Rb3MnGe2O7 (C2/c)

The starting structure is that of Cs3AlGe2O7 (C2/c), with Al replaced by Mn, and Cs replaced by Rb.

Method
VASP relaxed the atoms and the lattice in PBE+U, with PBE PAW potentials (O, Mn_pv, Ge_d, Rb_sv), a 520 eV cutoff, Gaussian smearing of 0.05 eV, U = 3.9 eV on Mn d and 3×3×4 k-points along the computed cell's own vectors. r2SCAN was run once at that geometry, with no U, from the same starting spins. The spins are collinear and spin–orbit coupling is left out, so no moment has an orbital part. An atom's moment is the part within a sphere round it, so the atoms' moments needn't add up to the cell's. In a test, such moments on V to Ni lay typically 0.2 to 0.4 μB from measured ordered moments. In a test, a search of spin orders like the one below ended with antiparallel spins for three in four known antiferromagnets, and with parallel ones for seven in eight ferromagnets.

Computing times, on virtual CPUs of a shared Intel Xeon server
Method | k-points | Work | Runs | Total CPU time
PBE+U (VASP) | 3×3×4 | 1 cell of 26 atoms, relaxed | 5 | 4 h
r2SCAN (VASP) | 3×3×4 | 1 cell of 26 atoms, fixed geometry | 1 | 2.6 h
A total includes any relaxation, mostly from another method's geometry, and further runs for band edges, spin states, other properties or references, whose cells and meshes can differ.

The PBE+U formation energy is against the pure elements, each relaxed by the same method but with no U on Mn. It includes the fitted corrections of Wang et al. (2021) that the Materials Project uses: −0.687 eV for each O and −1.668 eV for each Mn. In a test on known compounds, such values lay typically 0.05 eV per atom from measured enthalpies, and over 0.18 in one case of ten. It doesn't show whether the crystal is stable against other compounds.

Structure
The crystal is monoclinic (C2/c). Its 26-atom cell in POSCAR format:
Rb3MnGe2O7
1.0
4.5136 -9.1886 0.131
4.5136 9.1886 0.131
-4.0994 0 5.9579
O Mn Ge Rb
14 2 4 6
Direct
0.3003 0.3284 0.6893
0.3284 0.3003 0.1893
0.51 0.7537 0.4772
0.6716 0.6997 0.8107
0.0253 0.7263 0.4527
0.49 0.2463 0.5228
0.7263 0.0253 0.9527
0.7537 0.51 0.9772
0.6541 0.3459 0.25
0.6997 0.6716 0.3107
0.2737 0.9747 0.0473
0.3459 0.6541 0.75
0.9747 0.2737 0.5473
0.2463 0.49 0.0228
0.5501 0.4499 0.75
0.4499 0.5501 0.25
0.2092 0.4283 0.7487
0.5717 0.7908 0.7513
0.4283 0.2092 0.2487
0.7908 0.5717 0.2513
0.4192 0.0184 0.7343
0.011 0.989 0.75
0.0184 0.4192 0.2343
0.989 0.011 0.25
0.9816 0.5808 0.7657
0.5808 0.9816 0.2657

Spin moments in μB, in the same order of atoms:
PBE+U: −0.01 −0.01 0.01 −0.01 −0.01 0.01 −0.01 0.01 0.00 −0.01 −0.01 0.00 −0.01 0.01 3.81 3.81 0.01 0.01 0.01 0.01 0.00 0.00 0.00 0.00 0.00 0.00
r2SCAN: 0.02 0.02 0.04 0.02 0.00 0.04 0.00 0.04 0.00 0.02 0.00 0.00 0.00 0.04 3.64 3.64 0.01 0.01 0.01 0.01 0.00 0.00 0.00 0.00 0.00 0.00

Results
Net spin moment of the 26-atom cell: PBE+U gives 8.00 μB, r2SCAN gives 8.00 μB
Formation energy: PBE+U gives −2.065 eV/atom
Volume: PBE+U gives 19.39 Å³ per atom

In PBE+U the state given has parallel spins, and a gap at the computed k-points. Its spins started with sizes of 5 μB on Mn. The crystal was first relaxed from a start with parallel spins, and one other pattern of signs was then tried at that geometry. The first state is the one given. The other had antiparallel spins that cancel, and lay within 1 meV per atom of Mn of it, above or below. So small a difference leaves the true order open. The relaxation kept the symmetry of the atoms and their starting spins. Any distortions of under 0.02 Å were then averaged out.